Relaxed structures: SnSi7C8

The amount of B in SnSi7C8 was varied, by putting it in place of one C atom (site 7 of 8) in cells of 64 and 16 atoms. In each cell the atoms and the lattice relaxed.

SnSi7C8 (R3m), relaxed in r2SCAN:
{"group": "R3m", "cell": {"a": 3.139, "c": 61.885}, "sites": [["C", "3a", 0, 0, 0.0306], ["C", "3a", 0, 0, 0.1514], ["C", "3a", 0, 0, 0.2828], ["C", "3a", 0, 0, 0.4449], ["C", "3a", 0, 0, 0.5355], ["C", "3a", 0, 0, 0.6566], ["C", "3a", 0, 0, 0.7378], ["C", "3a", 0, 0, 0.9089], ["Si", "3a", 0, 0, 0.0001], ["Si", "3a", 0, 0, 0.1216], ["Si", "3a", 0, 0, 0.2523], ["Si", "3a", 0, 0, 0.4145], ["Si", "3a", 0, 0, 0.6261], ["Si", "3a", 0, 0, 0.7073], ["Si", "3a", 0, 0, 0.8784], ["Sn", "3a", 0, 0, 0.5]]}

B substituting for C (site 7 of 8) in SnSi7C8 (R3m), 3.12% B, spin-polarized, relaxed in r2SCAN:
{"group": "R3m", "cell": {"a": 6.286, "c": 62.144}, "sites": [["B", "3a", 0, 0, 0.2625], ["C", "3a", 0, 0, 0.091], ["C", "3a", 0, 0, 0.3436], ["C", "3a", 0, 0, 0.4644], ["C", "3a", 0, 0, 0.555], ["C", "3a", 0, 0, 0.7174], ["C", "3a", 0, 0, 0.848], ["C", "3a", 0, 0, 0.9695], ["C", "9b", 0, 0.5, 0.0911], ["C", "9b", 0.0002, 0.5001, 0.2622], ["C", "9b", 0.0033, 0.5017, 0.5545], ["C", "9b", 0.1667, 0.3334, 0.1818], ["C", "9b", 0.1667, 0.3335, 0.0507], ["C", "9b", 0.1668, 0.3336, 0.7976], ["C", "9b", 0.167, 0.334, 0.6771], ["C", "9b", 0.168, 0.336, 0.3033], ["Si", "3a", 0, 0, 0.0001], ["Si", "3a", 0, 0, 0.1213], ["Si", "3a", 0, 0, 0.2935], ["Si", "3a", 0, 0, 0.3739], ["Si", "3a", 0, 0, 0.5857], ["Si", "3a", 0, 0, 0.7476], ["Si", "3a", 0, 0, 0.8778], ["Si", "9b", 0, 0.5, 0.1213], ["Si", "9b", 0.0001, 0.5001, 0.8784], ["Si", "9b", 0.0006, 0.5003, 0.2929], ["Si", "9b", 0.0049, 0.5025, 0.5852], ["Si", "9b", 0.1667, 0.3334, 0.081], ["Si", "9b", 0.1669, 0.3337, 0.7073], ["Si", "9b", 0.1673, 0.3346, 0.3336], ["Sn", "3a", 0, 0, 0.4997], ["Sn", "9b", 0.1671, 0.3341, 0.8329]]}

B substituting for C (site 7 of 8) in SnSi7C8 (R3m), 3.12% B, spin-polarized, relaxed in PBE:
{"group": "R3m", "cell": {"a": 6.32, "c": 62.486}, "sites": [["B", "3a", 0, 0, 0.2375], ["C", "3a", 0, 0, 0.0357], ["C", "3a", 0, 0, 0.1564], ["C", "3a", 0, 0, 0.409], ["C", "3a", 0, 0, 0.5305], ["C", "3a", 0, 0, 0.6519], ["C", "3a", 0, 0, 0.7827], ["C", "3a", 0, 0, 0.945], ["C", "9b", 0.0001, 0.5001, 0.6515], ["C", "9b", 0.0002, 0.5001, 0.7827], ["C", "9b", 0.0003, 0.5001, 0.0358], ["C", "9b", 0.0006, 0.5003, 0.1563], ["C", "9b", 0.0026, 0.5013, 0.53], ["C", "9b", 0.1667, 0.3333, 0.7423], ["C", "9b", 0.1667, 0.3334, 0.5711], ["C", "9b", 0.1683, 0.3367, 0.2788], ["Si", "3a", 0, 0, 0.1261], ["Si", "3a", 0, 0, 0.2065], ["Si", "3a", 0, 0, 0.3788], ["Si", "3a", 0, 0, 0.4999], ["Si", "3a", 0, 0, 0.6221], ["Si", "3a", 0, 0, 0.7524], ["Si", "3a", 0, 0, 0.9143], ["Si", "9b", 0.0001, 0.5001, 0.7524], ["Si", "9b", 0.0004, 0.5002, 0.126], ["Si", "9b", 0.0013, 0.5006, 0.4998], ["Si", "9b", 0.1667, 0.3334, 0.7121], ["Si", "9b", 0.1668, 0.3335, 0.9548], ["Si", "9b", 0.167, 0.3339, 0.5404], ["Si", "9b", 0.169, 0.338, 0.248], ["Sn", "3a", 0, 0, 0.0004], ["Sn", "9b", 0.0008, 0.5004, 0.0005]]}

B substituting for C (site 7 of 8) in SnSi7C8 (R3m), 12.5% B, relaxed in r2SCAN:
16
Lattice="1.575 0 2.7281 1.575 0 -2.7281 -1.575 21.0336 0.9094" pbc="T T T"
Si 1.575 5.302 -0.909
C 1.575 7.195 -0.909
C 0 1.776 0
Si 0 7.805 0
C 0 9.657 0
Si 0 15.909 0
C 0 17.785 0
Si 1.575 2.414 0.909
B 1.575 4.42 0.909
Si 1.575 13.401 0.909
C 1.575 15.28 0.909
Si 1.575 20.925 0.909
Sn 0 10.61 1.819
C 0 12.799 1.819
Si 0 18.414 1.819
C 0 20.29 1.819

B substituting for C (site 7 of 8) in SnSi7C8 (R3m), 12.5% B, relaxed in PBE:
16
Lattice="1.583 0 2.7418 1.583 0 -2.7418 -1.583 21.1447 0.9139" pbc="T T T"
Si 1.583 5.322 -0.914
C 1.583 7.226 -0.914
C 0 1.787 0
Si 0 7.837 0
C 0 9.701 0
Si 0 15.996 0
C 0 17.883 0
Si 1.583 2.429 0.914
B 1.583 4.442 0.914
Si 1.583 13.475 0.914
C 1.583 15.364 0.914
Si 1.583 21.037 0.914
Sn 0 10.668 1.828
C 0 12.871 1.828
Si 0 18.514 1.828
C 0 20.4 1.828
